Relaxed structures from a DFT study of Re on Zr's site in ZrO2 (P42/nmc)

They can include metastable forms and reference structures, such as a clean host or a free molecule. Learned potentials proposed many of the starting structures, and made any amorphous part.

A periodic cell (O40ReZr19, charge +3), relaxed in r2SCAN:
60
Lattice="3.6008 7.2017 -5.2272 3.6008 7.2017 5.2272 7.2017 -3.6008 -5.2272" pbc="T T T"
O 9.98 2.872 -8.079
O 10.007 6.077 -8.012
O 8.018 4.445 -7.617
Zr 6.241 4.461 -6.525
Zr 9.774 4.453 -6.538
O 6.271 6.265 -5.541
O 13.435 9.958 -5.468
O 6.181 2.677 -5.44
O 10.018 2.72 -5.439
O 9.951 6.212 -5.381
O 8.088 0.96 -5.06
O 8.117 4.439 -5.059
O 4.37 4.472 -5.06
O 11.792 8.045 -4.984
O 8.072 8.075 -4.835
Zr 8.148 -0.807 -3.959
Zr 4.515 6.222 -3.993
Zr 8.062 6.205 -3.961
Zr 11.706 9.903 -3.962
Zr 8.09 9.981 -3.992
Zr 4.51 2.736 -3.873
Zr 8.105 2.698 -3.872
Zr 11.619 6.331 -3.803
O 6.294 5.972 -3.008
O 6.312 10.234 -3.009
O 2.687 2.607 -2.917
O 9.902 2.584 -2.857
O 6.305 2.815 -2.858
O 9.831 9.733 -2.851
O 9.803 6.527 -2.785
O 7.995 0.94 -2.397
O 4.443 4.451 -2.428
O 8.212 4.464 -2.4
O 11.793 8.161 -2.393
O 8.166 11.754 -2.427
O 4.604 0.846 -2.258
O 4.91 8.11 -2.13
O 7.699 8.104 -2.12
Zr 6.327 4.424 -1.422
Zr 6.281 11.781 -1.422
Zr 2.703 0.9 -1.339
Zr 2.765 4.539 -1.297
Zr 10.038 8.151 -1.316
Zr 6.341 0.825 -1.176
Zr 9.866 4.581 -1.176
Re 6.301 8.103 -0.995
O 6.257 6.379 -0.395
O 6.332 9.826 -0.391
O 2.735 2.735 -0.314
O 6.371 2.648 -0.239
O 9.853 6.395 -0.153
O 4.628 4.529 0.166
O 8.012 4.563 0.243
O 0.928 0.927 0.387
O 4.741 8.127 0.413
O 7.844 8.075 0.424
Zr 4.496 6.264 1.353
Zr 8.192 6.271 1.43
O 6.317 6.395 2.309
O 4.401 8.159 2.966

A periodic cell (O40ReZr19, charge +1, atomic moments summing to 1.9 μB), relaxed in r2SCAN:
60
Lattice="3.6008 7.2017 -5.2272 3.6008 7.2017 5.2272 7.2017 -3.6008 -5.2272" pbc="T T T"
O 9.933 2.793 -8.105
O 8.072 4.466 -7.584
Zr 6.3 4.49 -6.558
Zr 9.901 4.49 -6.518
O 6.294 2.733 -5.479
O 9.916 2.666 -5.478
O 6.292 6.264 -5.5
O 9.909 6.315 -5.477
O 13.47 9.935 -5.489
O 8.039 0.902 -4.977
O 4.387 4.48 -4.978
O 8.168 4.496 -4.976
O 11.799 8.071 -4.967
O 8.061 8.101 -4.938
Zr 8.113 -0.889 -3.929
Zr 4.513 2.693 -3.918
Zr 8.103 2.698 -3.919
Zr 4.51 6.272 -3.932
Zr 8.095 6.287 -3.928
Zr 11.676 6.294 -3.911
Zr 8.095 9.926 -3.932
Zr 11.705 9.9 -3.924
O 6.327 -1.02 -2.868
O 9.903 2.631 -2.868
O 2.7 2.654 -2.909
O 6.303 2.766 -2.868
O 6.303 6.251 -2.864
O 9.881 6.415 -2.868
O 9.875 9.805 -2.878
O 6.303 9.953 -2.867
O 8.066 0.897 -2.365
O 4.483 4.501 -2.366
O 8.14 4.502 -2.366
O 11.737 8.133 -2.358
O 8.125 11.7 -2.367
O 4.542 0.883 -2.346
O 4.639 8.1 -2.29
O 7.97 8.104 -2.29
Zr 2.704 0.9 -1.311
Zr 6.313 0.893 -1.284
Zr 2.707 4.51 -1.332
Zr 6.313 4.491 -1.332
Zr 9.895 4.507 -1.285
Re 6.305 8.099 -1.295
Zr 9.909 8.112 -1.29
Zr 6.294 11.71 -1.332
O 2.716 2.735 -0.276
O 6.341 2.665 -0.261
O 6.305 6.425 -0.325
O 6.306 9.775 -0.326
O 9.902 6.285 -0.249
O 4.472 8.1 0.242
O 8.136 8.099 0.244
O 0.945 0.897 0.29
O 4.617 4.519 0.251
O 8.009 4.528 0.259
Zr 4.493 6.305 1.311
Zr 8.132 6.304 1.317
O 6.306 6.344 2.32
O 4.466 8.116 2.883

A periodic cell (O40ReZr19, charge -1), relaxed in r2SCAN:
60
Lattice="3.6008 7.2017 -5.2272 3.6008 7.2017 5.2272 7.2017 -3.6008 -5.2272" pbc="T T T"
O 9.907 2.71 -8.125
O 8.107 4.492 -7.565
Zr 9.957 4.508 -6.566
Zr 6.324 4.501 -6.524
O 6.311 2.699 -5.517
O 9.896 2.701 -5.518
O 6.298 6.307 -5.469
O 9.902 6.311 -5.531
O 13.494 9.898 -5.507
O 8.101 8.102 -4.991
O 8.115 0.892 -4.94
O 4.491 4.5 -4.929
O 8.088 4.505 -4.941
O 11.714 8.094 -4.948
Zr 8.122 -0.92 -3.909
Zr 4.486 2.683 -3.937
Zr 8.105 2.699 -3.921
Zr 4.523 6.321 -3.897
Zr 8.085 6.315 -3.907
Zr 11.727 6.278 -3.948
Zr 8.085 9.88 -3.896
Zr 11.703 9.899 -3.925
O 6.305 -0.911 -2.916
O 2.7 2.696 -2.854
O 6.297 2.692 -2.903
O 9.912 2.712 -2.905
O 9.904 6.307 -2.915
O 9.9 9.891 -2.895
O 6.304 6.257 -2.83
O 6.302 9.942 -2.83
O 4.5 0.895 -2.377
O 4.524 8.098 -2.414
O 8.085 8.102 -2.415
O 8.105 0.913 -2.327
O 4.489 4.498 -2.314
O 8.105 4.49 -2.326
O 11.703 8.111 -2.337
O 8.117 11.706 -2.314
Zr 2.704 0.899 -1.311
Zr 6.305 0.917 -1.319
Zr 2.682 4.499 -1.297
Zr 6.295 4.548 -1.281
Zr 9.906 4.48 -1.32
Re 6.304 8.1 -1.305
Zr 9.854 8.094 -1.337
Zr 6.315 11.652 -1.28
O 6.315 2.699 -0.279
O 9.904 6.289 -0.304
O 2.707 2.693 -0.241
O 6.307 6.318 -0.205
O 6.302 9.882 -0.204
O 0.901 0.897 0.237
O 4.467 8.098 0.211
O 8.14 8.102 0.212
O 4.514 4.499 0.298
O 8.092 4.502 0.279
Zr 4.522 6.314 1.29
Zr 8.084 6.318 1.277
O 6.307 6.303 2.373
O 4.51 8.105 2.851

A periodic cell (O40ReZr19, atomic moments summing to 1 μB), relaxed in r2SCAN:
60
Lattice="3.6008 7.2017 -5.2272 3.6008 7.2017 5.2272 7.2017 -3.6008 -5.2272" pbc="T T T"
O 9.916 2.759 -8.121
O 8.088 4.483 -7.57
Zr 6.313 4.503 -6.539
Zr 9.931 4.499 -6.545
O 6.299 2.719 -5.499
O 9.915 2.689 -5.499
O 6.296 6.291 -5.48
O 9.912 6.319 -5.513
O 13.481 9.932 -5.499
O 8.078 0.902 -4.956
O 8.131 4.507 -4.955
O 8.081 8.1 -4.967
O 11.779 8.083 -4.955
O 4.44 4.505 -4.946
Zr 8.117 -0.893 -3.922
Zr 4.499 2.697 -3.934
Zr 8.105 2.704 -3.914
Zr 4.522 6.315 -3.905
Zr 8.091 6.298 -3.919
Zr 11.702 6.292 -3.929
Zr 8.087 9.891 -3.905
Zr 11.706 9.904 -3.924
O 6.318 -0.974 -2.899
O 2.702 2.682 -2.88
O 6.303 2.733 -2.888
O 9.909 2.673 -2.886
O 9.892 6.381 -2.9
O 9.895 9.849 -2.892
O 6.321 6.275 -2.833
O 6.289 9.931 -2.834
O 4.522 0.893 -2.368
O 8.088 0.903 -2.343
O 4.49 4.511 -2.336
O 8.125 4.506 -2.343
O 4.583 8.053 -2.342
O 11.724 8.127 -2.342
O 8.027 8.161 -2.344
O 8.122 11.701 -2.336
Zr 2.707 0.904 -1.311
Zr 6.307 0.911 -1.308
Zr 2.698 4.507 -1.311
Zr 6.301 4.524 -1.301
Zr 9.905 4.499 -1.307
Re 6.305 8.105 -1.305
Zr 9.882 8.111 -1.317
Zr 6.31 11.692 -1.301
O 2.715 2.719 -0.253
O 6.334 2.679 -0.272
O 9.903 6.291 -0.285
O 6.257 6.381 -0.271
O 6.357 9.83 -0.276
O 4.485 8.119 0.221
O 8.127 8.094 0.218
O 0.928 0.906 0.262
O 4.569 4.504 0.281
O 8.033 4.526 0.273
Zr 4.514 6.312 1.291
Zr 8.109 6.317 1.296
O 6.308 6.329 2.35
O 4.489 8.118 2.863

A periodic cell (O40ReZr19, charge +2, atomic moments summing to 1 μB), relaxed in r2SCAN:
60
Lattice="3.6008 7.2017 -5.2272 3.6008 7.2017 5.2272 7.2017 -3.6008 -5.2272" pbc="T T T"
O 9.958 2.829 -8.076
O 10.004 6.13 -8.015
O 8.072 4.476 -7.582
Zr 6.298 4.477 -6.534
Zr 9.898 4.468 -6.504
O 6.286 6.278 -5.545
O 13.433 9.953 -5.465
O 6.239 2.718 -5.443
O 9.966 2.682 -5.444
O 9.928 6.263 -5.395
O 8.055 0.933 -5.007
O 4.365 4.475 -5.015
O 8.148 4.466 -5.007
O 11.8 8.047 -4.956
O 8.088 8.09 -4.88
Zr 4.508 6.247 -3.963
Zr 8.096 9.956 -3.963
Zr 8.152 -0.842 -3.944
Zr 4.515 2.723 -3.881
Zr 8.103 2.699 -3.883
Zr 8.055 6.24 -3.945
Zr 11.704 9.902 -3.93
Zr 11.599 6.318 -3.817
O 6.287 5.994 -2.993
O 6.318 10.212 -2.993
O 2.679 2.593 -2.943
O 9.907 2.599 -2.855
O 6.299 2.802 -2.854
O 9.803 6.475 -2.789
O 9.85 9.775 -2.847
O 8.023 0.947 -2.361
O 4.434 4.437 -2.384
O 8.184 4.457 -2.364
O 11.736 8.13 -2.355
O 8.173 11.77 -2.384
O 4.592 0.866 -2.297
O 4.799 8.086 -2.185
O 7.808 8.125 -2.179
Zr 2.703 0.901 -1.354
Zr 6.312 4.427 -1.395
Zr 6.295 11.779 -1.394
Zr 2.708 4.523 -1.306
Zr 9.913 8.136 -1.277
Zr 6.331 0.849 -1.201
Zr 9.876 4.554 -1.202
Re 6.302 8.103 -1.059
O 6.261 6.403 -0.398
O 6.336 9.801 -0.396
O 2.719 2.724 -0.317
O 6.373 2.652 -0.237
O 9.878 6.341 -0.167
O 4.634 4.526 0.212
O 0.915 0.911 0.345
O 8.003 4.558 0.27
O 4.58 8.122 0.321
O 8.016 8.082 0.325
Zr 4.49 6.278 1.345
Zr 8.209 6.285 1.412
O 6.324 6.411 2.283
O 4.414 8.14 2.93

A periodic cell (O40ReZr19, charge +2, atomic moments summing to 1 μB), relaxed in r2SCAN:
60
Lattice="3.6008 7.2017 -5.2272 3.6008 7.2017 5.2272 7.2017 -3.6008 -5.2272" pbc="T T T"
O 9.961 2.817 -8.089
O 8.067 4.45 -7.6
Zr 6.288 4.467 -6.584
Zr 9.872 4.482 -6.478
O 6.301 2.745 -5.455
O 9.908 2.653 -5.455
O 6.279 6.241 -5.539
O 13.453 9.943 -5.473
O 9.891 6.319 -5.432
O 8.025 0.909 -5.005
O 4.344 4.437 -5.029
O 8.182 4.489 -5.005
O 11.823 8.043 -4.983
O 8.031 8.109 -4.897
Zr 8.132 -0.87 -3.957
Zr 4.504 6.214 -3.984
Zr 8.075 6.266 -3.957
Zr 8.102 9.985 -3.983
Zr 4.528 2.679 -3.891
Zr 8.103 2.698 -3.921
Zr 11.613 6.304 -3.856
Zr 11.705 9.899 -3.924
O 2.688 2.621 -2.949
O 6.29 6.173 -2.931
O 9.848 9.782 -2.862
O 6.316 10.036 -2.936
O 6.375 -1.064 -2.816
O 9.898 2.616 -2.846
O 6.308 2.78 -2.847
O 9.832 6.462 -2.816
O 8.05 0.91 -2.389
O 4.473 4.475 -2.41
O 8.157 4.489 -2.391
O 11.742 8.15 -2.373
O 8.135 11.728 -2.41
O 4.568 0.871 -2.31
O 4.71 8.108 -2.208
O 7.899 8.1 -2.207
Zr 2.72 4.531 -1.357
Zr 6.319 4.455 -1.377
Zr 6.288 11.745 -1.377
Zr 2.704 0.9 -1.313
Zr 6.335 0.877 -1.256
Zr 9.872 4.522 -1.255
Re 6.304 8.098 -1.273
Zr 9.938 8.119 -1.25
O 6.288 6.477 -0.404
O 6.323 9.72 -0.406
O 2.729 2.758 -0.314
O 6.358 2.657 -0.246
O 9.92 6.28 -0.205
O 4.66 4.561 0.198
O 7.985 4.555 0.244
O 0.975 0.889 0.33
O 4.422 8.115 0.304
O 8.185 8.083 0.304
Zr 4.477 6.318 1.338
Zr 8.195 6.294 1.372
O 6.317 6.377 2.28
O 4.438 8.128 2.918

A periodic cell (O40ReZr19, charge +1, atomic moments summing to 1.9 μB), relaxed in r2SCAN:
60
Lattice="3.6008 7.2017 -5.2272 3.6008 7.2017 5.2272 7.2017 -3.6008 -5.2272" pbc="T T T"
O 9.878 2.788 -8.14
O 8.03 4.475 -7.623
Zr 6.26 4.508 -6.578
Zr 9.876 4.497 -6.581
O 6.251 6.305 -5.593
O 6.239 2.728 -5.508
O 9.913 2.701 -5.515
O 9.895 6.31 -5.51
O 13.427 9.964 -5.525
O 8.031 0.917 -5.002
O 4.371 4.513 -5.023
O 8.119 4.497 -5.032
O 8.041 8.109 -4.971
O 11.73 8.11 -4.987
Zr 4.467 6.306 -3.967
Zr 8.047 6.287 -3.972
Zr 8.051 9.945 -3.975
Zr 11.649 9.936 -3.959
Zr 8.103 -0.863 -3.948
Zr 8.068 2.724 -3.945
Zr 4.473 2.754 -3.925
Zr 11.631 6.34 -3.923
O 6.26 5.994 -3.052
O 6.313 -1.044 -2.906
O 2.651 2.642 -2.913
O 9.883 2.609 -2.92
O 6.269 2.768 -2.898
O 9.834 6.404 -2.891
O 9.816 9.789 -2.905
O 6.274 9.925 -2.841
O 4.521 0.876 -2.382
O 8.034 0.895 -2.386
O 4.399 4.455 -2.384
O 8.139 4.454 -2.393
O 11.677 8.123 -2.375
O 8.09 11.707 -2.409
O 4.653 8.003 -2.316
O 7.874 8.005 -2.308
Zr 2.671 0.928 -1.368
Zr 6.272 4.514 -1.402
Zr 6.267 11.773 -1.373
Zr 6.281 0.913 -1.295
Zr 2.645 4.525 -1.337
Zr 9.868 4.552 -1.309
Zr 9.831 8.127 -1.343
Re 6.263 8.204 -1.213
O 6.247 6.439 -0.439
O 2.685 2.741 -0.272
O 6.289 2.687 -0.29
O 9.828 6.332 -0.267
O 6.259 9.884 -0.302
O 4.572 4.528 0.217
O 7.961 4.551 0.226
O 4.521 8.148 0.203
O 7.995 8.145 0.214
O 0.889 0.932 0.254
Zr 4.465 6.321 1.253
Zr 8.108 6.324 1.284
O 6.271 6.355 2.243
O 4.422 8.113 2.842

A periodic cell (O40ReZr19, charge +1, atomic moments summing to 1.9 μB), relaxed in r2SCAN:
60
Lattice="3.6008 7.2017 -5.2272 3.6008 7.2017 5.2272 7.2017 -3.6008 -5.2272" pbc="T T T"
O 9.948 2.78 -8.087
O 8.094 4.468 -7.558
Zr 6.321 4.475 -6.52
Zr 9.931 4.471 -6.521
O 6.28 2.697 -5.463
O 9.933 2.669 -5.46
O 6.286 6.263 -5.467
O 9.945 6.269 -5.452
O 13.48 9.909 -5.475
O 8.066 0.898 -4.978
O 4.408 4.469 -4.964
O 8.138 4.482 -4.955
O 11.8 8.049 -4.956
O 8.086 8.07 -4.923
Zr 8.134 -0.889 -3.924
Zr 4.516 2.684 -3.91
Zr 8.107 2.679 -3.9
Zr 4.521 6.263 -3.92
Zr 8.077 6.267 -3.9
Zr 11.673 6.276 -3.894
Zr 8.104 9.901 -3.922
Zr 11.72 9.864 -3.911
O 2.702 2.635 -2.918
O 9.911 2.622 -2.856
O 6.302 2.766 -2.863
O 9.87 6.409 -2.855
O 9.889 9.802 -2.862
O 6.311 10.091 -2.937
O 6.346 -1.018 -2.846
O 6.302 6.236 -2.824
O 4.481 4.478 -2.353
O 4.554 0.874 -2.337
O 8.055 0.916 -2.348
O 8.146 4.486 -2.345
O 4.679 8.129 -2.263
O 7.939 8.137 -2.267
O 11.737 8.112 -2.347
O 8.158 11.724 -2.343
Zr 2.711 0.877 -1.32
Zr 6.316 0.852 -1.263
Zr 6.311 4.438 -1.327
Zr 2.706 4.494 -1.306
Zr 9.9 4.488 -1.252
Zr 9.894 8.098 -1.297
Zr 6.306 11.689 -1.344
Re 6.307 8.028 -1.186
O 2.719 2.697 -0.296
O 6.333 6.345 -0.276
O 6.317 9.765 -0.35
O 6.347 2.639 -0.249
O 9.887 6.288 -0.235
O 0.922 0.886 0.306
O 4.608 4.493 0.259
O 8.039 4.49 0.285
O 4.566 8.063 0.257
O 8.075 8.068 0.258
Zr 4.504 6.26 1.342
Zr 8.147 6.266 1.343
O 6.322 6.341 2.351
O 4.461 8.108 2.894

A periodic cell (O40ReZr19, atomic moments summing to 1 μB), relaxed in r2SCAN:
60
Lattice="3.6008 7.2017 -5.2272 3.6008 7.2017 5.2272 7.2017 -3.6008 -5.2272" pbc="T T T"
O 9.974 2.808 -8.135
O 8.129 4.516 -7.59
Zr 6.363 4.502 -6.551
Zr 9.998 4.507 -6.586
O 6.302 2.711 -5.526
O 9.929 2.703 -5.522
O 6.303 6.298 -5.492
O 9.951 6.299 -5.522
O 13.515 9.916 -5.523
O 8.106 0.916 -5.002
O 4.447 4.491 -4.983
O 8.114 4.513 -4.969
O 8.11 8.096 -4.995
O 11.788 8.089 -4.988
Zr 8.15 -0.894 -3.951
Zr 4.53 2.688 -3.965
Zr 8.124 2.699 -3.952
Zr 4.548 6.29 -3.958
Zr 11.716 6.284 -3.973
Zr 8.092 6.305 -3.922
Zr 8.122 9.898 -3.95
Zr 11.749 9.889 -3.945
O 2.719 2.674 -2.957
O 6.343 10.166 -3.003
O 6.34 -0.935 -2.912
O 9.923 2.686 -2.907
O 6.314 2.776 -2.92
O 9.907 6.418 -2.925
O 9.922 9.871 -2.913
O 6.306 6.294 -2.836
O 4.551 0.916 -2.392
O 8.081 0.96 -2.371
O 4.498 4.515 -2.375
O 8.144 4.533 -2.36
O 4.65 8.244 -2.354
O 8.02 8.164 -2.365
O 11.756 8.152 -2.384
O 8.184 11.776 -2.355
Zr 2.719 0.897 -1.362
Zr 9.898 8.108 -1.361
Zr 6.33 11.688 -1.376
Zr 6.326 0.888 -1.324
Zr 2.715 4.516 -1.328
Zr 6.316 4.481 -1.346
Zr 9.918 4.495 -1.309
Re 6.333 8.038 -1.219
O 6.285 9.829 -0.368
O 2.729 2.705 -0.342
O 6.351 2.676 -0.295
O 6.38 6.309 -0.272
O 9.917 6.307 -0.304
O 0.931 0.904 0.239
O 4.581 4.511 0.234
O 4.533 8.07 0.204
O 8.111 8.097 0.195
O 8.106 4.497 0.257
Zr 4.521 6.283 1.301
Zr 8.139 6.296 1.277
O 6.34 6.366 2.328
O 4.493 8.133 2.84

A periodic cell (O40ReZr19, atomic moments summing to 1 μB), relaxed in r2SCAN:
60
Lattice="3.6008 7.2017 -5.2272 3.6008 7.2017 5.2272 7.2017 -3.6008 -5.2272" pbc="T T T"
O 9.9 2.72 -8.126
O 8.072 4.465 -7.576
Zr 6.283 4.492 -6.561
Zr 9.868 4.504 -6.505
O 6.347 2.743 -5.5
O 9.897 2.657 -5.508
O 6.303 6.256 -5.482
O 9.882 6.335 -5.499
O 13.5 9.892 -5.505
O 8.048 0.89 -4.958
O 4.435 4.464 -4.961
O 8.174 4.503 -4.95
O 11.793 8.051 -4.963
O 8.046 8.106 -4.912
Zr 8.071 -0.915 -3.941
Zr 4.507 2.658 -3.921
Zr 8.095 2.693 -3.925
Zr 4.493 6.266 -3.928
Zr 8.101 6.292 -3.911
Zr 11.699 6.267 -3.91
Zr 8.087 9.923 -3.911
Zr 11.685 9.877 -3.924
O 6.3 -0.968 -2.877
O 2.706 2.696 -2.883
O 6.308 2.698 -2.872
O 9.907 2.709 -2.896
O 9.893 6.363 -2.885
O 9.878 9.831 -2.883
O 6.274 9.877 -2.853
O 6.291 6.299 -2.849
O 8.101 0.883 -2.351
O 4.506 8.07 -2.353
O 8.088 11.662 -2.351
O 4.493 0.875 -2.306
O 4.511 4.514 -2.344
O 8.105 4.515 -2.348
O 8.035 8.098 -2.276
O 11.72 8.116 -2.348
Re 6.255 8.086 -1.472
Zr 2.695 0.893 -1.263
Zr 6.306 0.912 -1.321
Zr 2.702 4.497 -1.346
Zr 6.312 4.54 -1.276
Zr 9.896 4.455 -1.319
Zr 9.907 8.081 -1.259
Zr 6.299 11.615 -1.28
O 2.72 2.733 -0.257
O 6.326 2.668 -0.262
O 9.966 6.228 -0.284
O 6.366 6.416 -0.29
O 6.377 9.755 -0.288
O 4.403 8.103 0.238
O 0.965 0.871 0.271
O 4.605 4.524 0.273
O 8.047 4.496 0.27
O 8.369 8.078 0.359
Zr 4.492 6.33 1.29
Zr 8.084 6.296 1.306
O 6.282 6.295 2.345
O 4.5 8.119 2.87

A periodic cell (O40ReZr19, charge -1), relaxed in r2SCAN:
60
Lattice="3.6008 7.2017 -5.2272 3.6008 7.2017 5.2272 7.2017 -3.6008 -5.2272" pbc="T T T"
O 9.906 2.7 -8.14
O 8.103 4.469 -7.583
Zr 9.962 4.511 -6.59
Zr 6.328 4.501 -6.535
O 6.311 2.698 -5.527
O 9.914 2.706 -5.532
O 6.304 6.315 -5.51
O 9.899 6.313 -5.549
O 13.49 9.911 -5.521
O 8.09 4.502 -4.962
O 8.098 8.107 -5.008
O 11.701 8.106 -4.958
O 8.131 0.897 -4.946
O 4.496 4.511 -4.947
Zr 11.719 6.291 -3.96
Zr 8.13 -0.907 -3.917
Zr 4.486 2.706 -3.937
Zr 8.107 2.71 -3.934
Zr 4.519 6.335 -3.92
Zr 8.081 6.317 -3.929
Zr 8.079 9.886 -3.916
Zr 11.695 9.914 -3.936
O 6.308 -0.937 -2.933
O 2.691 2.677 -2.863
O 6.304 2.694 -2.914
O 9.915 2.693 -2.918
O 6.296 6.179 -2.894
O 9.901 6.305 -2.931
O 9.887 9.868 -2.904
O 6.306 9.935 -2.834
O 4.51 0.897 -2.394
O 4.539 8.07 -2.424
O 8.063 8.062 -2.428
O 8.103 0.896 -2.337
O 4.476 4.456 -2.324
O 8.118 4.475 -2.341
O 11.697 8.102 -2.346
O 8.123 11.706 -2.328
Zr 9.832 8.101 -1.36
Zr 2.71 0.909 -1.337
Zr 6.309 0.927 -1.324
Zr 2.673 4.504 -1.307
Zr 9.912 4.495 -1.336
Zr 6.296 4.552 -1.309
Re 6.302 8.14 -1.281
Zr 6.319 11.677 -1.3
O 6.311 2.703 -0.29
O 6.299 6.332 -0.25
O 9.898 6.301 -0.317
O 2.711 2.696 -0.249
O 6.301 9.914 -0.206
O 0.904 0.908 0.22
O 4.476 8.114 0.192
O 8.125 8.118 0.195
O 4.522 4.501 0.287
O 8.076 4.514 0.264
Zr 4.522 6.322 1.268
Zr 8.091 6.331 1.256
O 6.314 6.307 2.335
O 4.505 8.097 2.834

A periodic cell (O40ReZr19, charge -1), relaxed in r2SCAN:
60
Lattice="3.6008 7.2017 -5.2272 3.6008 7.2017 5.2272 7.2017 -3.6008 -5.2272" pbc="T T T"
O 9.886 2.66 -8.125
O 8.1 4.49 -7.557
Zr 6.306 4.504 -6.518
Zr 9.907 4.521 -6.52
O 6.377 2.736 -5.497
O 9.922 2.684 -5.518
O 6.326 6.282 -5.452
O 9.908 6.327 -5.494
O 13.528 9.866 -5.513
O 8.107 0.891 -4.937
O 4.5 4.478 -4.921
O 8.155 4.514 -4.925
O 11.782 8.046 -4.946
O 8.079 8.106 -4.89
Zr 8.084 -0.936 -3.926
Zr 4.503 2.667 -3.883
Zr 8.102 2.692 -3.911
Zr 4.494 6.287 -3.895
Zr 8.088 6.3 -3.867
Zr 11.715 6.254 -3.903
Zr 8.077 9.902 -3.866
Zr 11.682 9.863 -3.914
O 6.303 -0.885 -2.87
O 6.324 2.704 -2.862
O 9.929 2.774 -2.924
O 9.906 6.324 -2.887
O 9.891 9.87 -2.871
O 2.701 2.71 -2.836
O 6.279 6.277 -2.818
O 6.276 9.906 -2.813
O 4.434 8.087 -2.444
O 4.498 0.922 -2.272
O 8.134 0.931 -2.32
O 4.507 4.497 -2.295
O 8.105 4.522 -2.312
O 8.057 8.095 -2.27
O 11.695 8.097 -2.333
O 8.102 11.69 -2.309
Re 6.198 8.086 -1.407
Zr 2.701 0.9 -1.258
Zr 6.335 0.916 -1.314
Zr 9.913 4.437 -1.317
Zr 2.672 4.498 -1.317
Zr 9.86 8.083 -1.264
Zr 6.311 4.562 -1.245
Zr 6.32 11.565 -1.236
O 9.986 6.232 -0.282
O 2.723 2.715 -0.22
O 6.354 2.678 -0.248
O 6.427 6.371 -0.219
O 6.429 9.788 -0.197
O 0.951 0.868 0.241
O 4.481 8.1 0.2
O 4.594 4.514 0.317
O 8.115 4.478 0.296
O 8.403 8.086 0.402
Zr 4.52 6.333 1.296
Zr 8.082 6.291 1.312
O 6.3 6.308 2.387
O 4.522 8.122 2.855

A periodic cell (O96ReZr47, charge +3), relaxed in r2SCAN:
144
Lattice="0 -7.2017 10.4544 7.2017 -10.8025 0 7.2017 10.8025 0" pbc="T T T"
O 8.113 -6.252 0.216
O 4.489 -2.759 0.222
O 4.497 4.551 0.217
O 8.119 8.044 0.223
O 4.525 -6.342 0.268
O 8.064 -2.68 0.289
O 11.751 -2.678 0.288
O 8.066 0.892 0.266
O 11.745 0.894 0.265
O 8.081 4.46 0.267
O 0.98 0.901 0.4
O 4.43 0.901 0.4
Zr 8.15 -8.006 1.25
Zr 4.459 2.798 1.249
Zr 4.529 -4.539 1.297
Zr 8.079 -4.48 1.294
Zr 11.731 -4.478 1.293
Zr 0.946 -0.995 1.252
Zr 4.458 -0.996 1.252
Zr 8.065 -0.895 1.319
Zr 11.744 -0.893 1.319
Zr 8.071 2.675 1.317
Zr 11.744 2.675 1.319
Zr 8.078 6.262 1.296
O 9.906 -7.817 2.241
O 2.702 -1.194 2.241
O 9.906 -0.882 2.337
O 9.906 2.678 2.337
O 6.397 -8.265 2.37
O 2.704 -4.548 2.353
O 6.306 -4.505 2.357
O 9.904 -4.465 2.354
O 6.211 -0.745 2.375
O 13.599 -0.746 2.376
O 6.213 2.539 2.37
O 6.303 6.296 2.357
O 4.548 -6.391 2.886
O 8.065 -6.247 2.86
O 0.861 -2.771 2.853
O 4.544 -2.768 2.853
O 8.063 -2.614 2.889
O 11.746 -2.617 2.887
O 8.119 0.899 2.877
O 11.694 0.899 2.877
O 8.062 4.411 2.886
O 4.543 4.557 2.862
O 8.486 -9.906 3.133
O 4.121 0.893 3.136
Zr 9.905 -6.175 3.83
Zr 2.702 -2.836 3.822
Zr 6.23 -9.903 3.926
Zr 2.704 -6.375 3.895
Zr 6.282 -2.701 3.947
Zr 13.526 -2.704 3.948
Zr 9.905 -2.633 3.893
Zr 6.382 0.898 3.922
Zr 9.907 0.9 3.902
Zr 6.326 -6.305 3.955
Zr 6.282 4.494 3.953
Re 2.702 0.898 4.242
O 9.9 -8.166 4.827
O 2.695 -0.842 4.825
O 2.702 -4.606 4.934
O 9.901 -4.403 4.943
O 6.455 -11.672 4.991
O 6.46 -8.138 4.992
O 6.308 -4.502 4.973
O 13.5 -4.506 4.974
O 6.149 -0.866 4.993
O 9.904 -0.865 4.988
O 6.139 2.66 4.989
O 9.908 2.661 4.982
O 4.599 -9.905 5.445
O 8.012 0.901 5.447
O 4.563 -6.35 5.511
O 8.205 -6.289 5.489
O 11.598 -6.289 5.49
O 1.001 -2.724 5.474
O 4.401 -2.719 5.472
O 8.047 -2.654 5.495
O 11.758 -2.658 5.494
O 8.043 4.448 5.511
O 8.396 -9.905 5.66
O 4.194 0.897 5.667
Zr 0.907 -4.53 6.537
Zr 4.497 -4.526 6.537
Zr 8.108 -4.47 6.532
Zr 11.699 -4.473 6.532
Zr 8.056 -11.774 6.599
Zr 4.492 -8.117 6.566
Zr 8.057 -8.042 6.611
Zr 11.752 -8.041 6.612
Zr 4.551 -0.969 6.604
Zr 8.114 -0.889 6.555
Zr 11.696 -0.892 6.556
Zr 8.117 2.684 6.572
O 9.903 -11.747 7.54
O 2.702 -4.492 7.548
O 6.28 -11.72 7.61
O 2.704 -8.103 7.566
O 6.282 -8.101 7.614
O 9.905 -8.082 7.555
O 6.307 -4.503 7.576
O 9.905 -4.537 7.574
O 13.499 -4.507 7.577
O 6.329 -0.912 7.61
O 9.904 -0.892 7.576
O 6.324 2.697 7.613
O 8.083 -13.498 8.083
O 4.497 -9.912 8.075
O 8.083 -6.326 8.117
O 11.725 -6.329 8.117
O 4.523 -2.692 8.083
O 8.124 -2.714 8.102
O 11.684 -2.713 8.103
O 8.112 0.893 8.077
O 8.084 -9.912 8.156
O 0.91 -6.301 8.156
O 4.495 -6.299 8.156
O 4.524 0.888 8.156
Zr 6.285 -13.517 9.142
Zr 2.704 -9.961 9.136
Zr 9.903 -9.879 9.142
Zr 9.902 -6.313 9.145
Zr 2.701 -2.65 9.109
Zr 6.323 -2.713 9.142
Zr 6.29 -9.912 9.164
Zr 2.703 -6.297 9.189
Zr 6.299 -6.303 9.181
Zr 13.508 -6.302 9.18
Zr 9.904 -2.747 9.17
Zr 6.317 0.892 9.165
O 2.706 -8.139 10.142
O 2.704 -4.463 10.137
O 6.345 -15.302 10.201
O 6.291 -11.717 10.206
O 9.907 -11.663 10.174
O 6.254 -8.113 10.21
O 9.907 -8.099 10.192
O 13.558 -8.11 10.21
O 6.264 -4.498 10.2
O 9.903 -4.533 10.202
O 9.904 -0.951 10.189
O 6.318 -0.913 10.205
